Crystal record: Ta2VCrCo2 (C2/m)

Ta2VCrCo2 was modelled from Ta2VFe3 (R-3m) by replacing 66.7% of the Fe by Co in an ordered pattern, then replacing Fe by Mn, then replacing Mn by Cr.

r2SCAN: meta-GGA DFT (our DFT code), gave the structure
HSE06: hybrid DFT (our DFT code), relaxed for itself
PBEsol: plane-wave DFT (our DFT code), relaxed for itself
PBEsol+SOC: plane-wave DFT (VASP), at the r2SCAN geometry

Computing times, on virtual CPUs of a shared AMD EPYC server
Method | k-points | One run
r2SCAN (our DFT code) | 9×9×9 | 75 s on 1 CPU
PBEsol (our DFT code) | 9×9×9 | 58 s on 1 CPU
PBEsol+SOC (VASP) | 9×9×9 | not given
r2SCAN+rVV10 (our DFT code) | 9×9×9 | 57 s on 1 CPU
HSE06 (our DFT code) | 7×7×7 | 44 s on 4 CPUs
One run is the wall time to compute the 6-atom cell from scratch, at fixed geometry with those k-points, plus any analysis of its bands, orbitals and charges, which differs between methods.

The properties listed below are for a state with no moment on Co or Cr. HSE06 tends to make a metal's bands too wide and its moments too large, so a GGA is often nearer to measurement. The density of states is a broadened average over interpolated bands, and can be 20% or more from the value at the Fermi level itself.

The crystal is monoclinic (C2/m). Its primitive cell in extended XYZ format, in Å:
6
Lattice="2.3787 1.3733 3.8115 -2.4862 1.4092 3.8687 -0.0228 -2.8577 3.8687" pbc="T T T"
V 0 0 0
Co -0.011 -1.429 1.934
Co -1.243 0.705 1.934
Cr 1.189 0.687 1.906
Ta -0.032 -0.018 4.316
Ta -0.099 -0.057 7.233

Property | Method and value
Formation energy (eV/atom) | r2SCAN gives −0.082, HSE06 gives 0.210, PBEsol gives −0.217
Volume per atom (Å³) | r2SCAN gives 13.26, HSE06 gives 13.14, PBEsol gives 13.07
Bulk modulus (GPa) | HSE06 gives 258, PBEsol gives 254
Density of states at E_F (states/eV per atom) | r2SCAN gives 1.27, HSE06 gives 0.68, PBEsol gives 1.39, PBEsol+SOC gives 1.41
Shear modulus (GPa) | HSE06 gives 109, PBEsol gives 106
Debye temperature from elasticity (K) | HSE06 gives 420, PBEsol gives 414
Highest phonon at Γ (cm⁻¹) | r2SCAN gives 344, HSE06 gives 356, PBEsol gives 348

It has no band gap in r2SCAN, and the states at the Fermi level are mainly Co d, Ta d and Cr d. It has none in HSE06 either.

At 0 K, r2SCAN finds no imaginary vibration at the zone centre.